Relaxed structures: Zr2RhNiCu2In2

One point defect at a time was put into Zr2RhNiCu2In2: In-on-Ni antisite; Zr vacancy; Rh vacancy. The perfect cell has 32 atoms. Its lattice was held, and the atoms relaxed.

A neutral In-on-Ni antisite in Zr2RhNiCu2In2 (P-4m2), 32-atom cell, relaxed in r2SCAN:
{"group": "I-4m2", "cell": {"a": 9.023, "c": 12.809}, "sites": [["Cu", "2c", 0, 0.5, 0.25], ["Cu", "2d", 0, 0.5, 0.75], ["Cu", "4e", 0, 0, 0.2557], ["Cu", "8g", 0.2464, 0.2464, 0.5], ["In", "2b", 0, 0, 0.5], ["In", "8i", 0, 0.2457, 0.8799], ["In", "8i", 0, 0.2633, 0.3733], ["Ni", "2a", 0, 0, 0], ["Ni", "4f", 0, 0.5, 0.5008], ["Rh", "8h", 0.2499, 0.2501, 0.75], ["Zr", "8i", 0, 0.2458, 0.1215], ["Zr", "8i", 0, 0.2642, 0.6288]]}

A neutral In-on-Ni antisite in Zr2RhNiCu2In2 (P-4m2), 32-atom cell, relaxed in PBEsol:
{"group": "I-4m2", "cell": {"a": 8.963, "c": 12.729}, "sites": [["Cu", "2c", 0, 0.5, 0.25], ["Cu", "2d", 0, 0.5, 0.75], ["Cu", "4e", 0, 0, 0.2443], ["Cu", "8g", 0.2464, 0.2464, 0], ["In", "2a", 0, 0, 0], ["In", "8i", 0, 0.2458, 0.3798], ["In", "8i", 0, 0.2634, 0.8734], ["Ni", "2b", 0, 0, 0.5], ["Ni", "4f", 0, 0.5, 0.0008], ["Rh", "8h", 0.25, 0.25, 0.25], ["Zr", "8i", 0, 0.2459, 0.6215], ["Zr", "8i", 0, 0.2639, 0.1286]]}

A neutral In-on-Ni antisite in Zr2RhNiCu2In2 (P-4m2), 32-atom cell, relaxed in r2SCAN+rVV10:
{"group": "I-4m2", "cell": {"a": 8.989, "c": 12.764}, "sites": [["Cu", "2c", 0, 0.5, 0.25], ["Cu", "2d", 0, 0.5, 0.75], ["Cu", "4e", 0, 0, 0.2443], ["Cu", "8g", 0.2464, 0.2464, 0], ["In", "2a", 0, 0, 0], ["In", "8i", 0, 0.2458, 0.3798], ["In", "8i", 0, 0.2631, 0.8734], ["Ni", "2b", 0, 0, 0.5], ["Ni", "4f", 0, 0.5, 0.0007], ["Rh", "8h", 0.2499, 0.2501, 0.25], ["Zr", "8i", 0, 0.2459, 0.6214], ["Zr", "8i", 0, 0.2641, 0.1286]]}

A neutral Zr vacancy in Zr2RhNiCu2In2 (P-4m2), 32-atom cell, relaxed in r2SCAN:
{"group": "Imm2", "cell": {"a": 9.023, "b": 9.023, "c": 12.809}, "sites": [["Cu", "4c", 0.145, 0, 0.4462], ["Cu", "4c", 0.2487, 0.5, 0.5035], ["Cu", "4d", 0, 0.1457, 0.3025], ["Cu", "4d", 0, 0.2555, 0.7487], ["In", "2a", 0, 0, 0.1253], ["In", "2a", 0, 0, 0.6306], ["In", "2b", 0, 0.5, 0.1268], ["In", "2b", 0, 0.5, 0.6323], ["In", "8e", 0.2477, 0.2438, 0.8709], ["Ni", "4c", 0.248, 0, 0.2521], ["Ni", "4c", 0.2482, 0.5, 0.247], ["Rh", "4d", 0, 0.2464, 0.998], ["Rh", "4d", 0, 0.2572, 0.504], ["Zr", "2a", 0, 0, 0.8695], ["Zr", "2b", 0, 0.5, 0.3648], ["Zr", "2b", 0, 0.5, 0.8856], ["Zr", "8e", 0.2417, 0.2612, 0.126]]}

A neutral Zr vacancy in Zr2RhNiCu2In2 (P-4m2), 32-atom cell, relaxed in PBEsol:
{"group": "Imm2", "cell": {"a": 8.963, "b": 8.963, "c": 12.729}, "sites": [["Cu", "4c", 0.1471, 0, 0.4475], ["Cu", "4c", 0.2477, 0.5, 0.5036], ["Cu", "4d", 0, 0.1472, 0.3018], ["Cu", "4d", 0, 0.2555, 0.7487], ["In", "2a", 0, 0, 0.1251], ["In", "2a", 0, 0, 0.6309], ["In", "2b", 0, 0.5, 0.1266], ["In", "2b", 0, 0.5, 0.6323], ["In", "8e", 0.2477, 0.2437, 0.871], ["Ni", "4c", 0.2485, 0, 0.2519], ["Ni", "4c", 0.2488, 0.5, 0.2474], ["Rh", "4d", 0, 0.246, 0.9977], ["Rh", "4d", 0, 0.2571, 0.5037], ["Zr", "2a", 0, 0, 0.8696], ["Zr", "2b", 0, 0.5, 0.3643], ["Zr", "2b", 0, 0.5, 0.8852], ["Zr", "8e", 0.2416, 0.2611, 0.1261]]}

A neutral Zr vacancy in Zr2RhNiCu2In2 (P-4m2), 32-atom cell, relaxed in r2SCAN+rVV10:
{"group": "Imm2", "cell": {"a": 8.989, "b": 8.989, "c": 12.764}, "sites": [["Cu", "4c", 0.1456, 0.5, 0.4465], ["Cu", "4c", 0.2485, 0, 0.5035], ["Cu", "4d", 0, 0.2445, 0.7487], ["Cu", "4d", 0, 0.3538, 0.3023], ["In", "2a", 0, 0, 0.1266], ["In", "2a", 0, 0, 0.6323], ["In", "2b", 0, 0.5, 0.1254], ["In", "2b", 0, 0.5, 0.6305], ["In", "8e", 0.2478, 0.2561, 0.871], ["Ni", "4c", 0.248, 0.5, 0.2521], ["Ni", "4c", 0.2485, 0, 0.2471], ["Rh", "4d", 0, 0.2429, 0.5038], ["Rh", "4d", 0, 0.2539, 0.9979], ["Zr", "2a", 0, 0, 0.3645], ["Zr", "2a", 0, 0, 0.8854], ["Zr", "2b", 0, 0.5, 0.8694], ["Zr", "8e", 0.2416, 0.2389, 0.1262]]}

A neutral Rh vacancy in Zr2RhNiCu2In2 (P-4m2), 32-atom cell, relaxed in r2SCAN:
{"group": "I-4m2", "cell": {"a": 9.023, "c": 12.809}, "sites": [["Cu", "2a", 0, 0, 0], ["Cu", "2b", 0, 0, 0.5], ["Cu", "4f", 0, 0.5, 0.5006], ["Cu", "8h", 0.2483, 0.2517, 0.75], ["In", "8i", 0, 0.25, 0.621], ["In", "8i", 0, 0.2549, 0.1247], ["Ni", "8g", 0.2481, 0.2481, 0.5], ["Rh", "2d", 0, 0.5, 0.75], ["Rh", "4e", 0, 0, 0.2519], ["Zr", "8i", 0, 0.2486, 0.8776], ["Zr", "8i", 0, 0.2525, 0.3754]]}

A neutral Rh vacancy in Zr2RhNiCu2In2 (P-4m2), 32-atom cell, relaxed in PBEsol:
{"group": "I-4m2", "cell": {"a": 8.963, "c": 12.729}, "sites": [["Cu", "2a", 0, 0, 0], ["Cu", "2b", 0, 0, 0.5], ["Cu", "4f", 0, 0.5, 0.5011], ["Cu", "8h", 0.2474, 0.2526, 0.75], ["In", "8i", 0, 0.2498, 0.6208], ["In", "8i", 0, 0.2556, 0.1252], ["Ni", "8g", 0.2486, 0.2486, 0.5], ["Rh", "2d", 0, 0.5, 0.75], ["Rh", "4e", 0, 0, 0.2515], ["Zr", "8i", 0, 0.2484, 0.8779], ["Zr", "8i", 0, 0.253, 0.3752]]}

A neutral Rh vacancy in Zr2RhNiCu2In2 (P-4m2), 32-atom cell, relaxed in r2SCAN+rVV10:
{"group": "I-4m2", "cell": {"a": 8.989, "c": 12.764}, "sites": [["Cu", "2a", 0, 0, 0], ["Cu", "2b", 0, 0, 0.5], ["Cu", "4f", 0, 0.5, 0.5009], ["Cu", "8h", 0.2479, 0.2521, 0.75], ["In", "8i", 0, 0.2498, 0.6208], ["In", "8i", 0, 0.255, 0.1248], ["Ni", "8g", 0.2482, 0.2482, 0.5], ["Rh", "2d", 0, 0.5, 0.75], ["Rh", "4e", 0, 0, 0.2518], ["Zr", "8i", 0, 0.2485, 0.8778], ["Zr", "8i", 0, 0.2531, 0.3752]]}
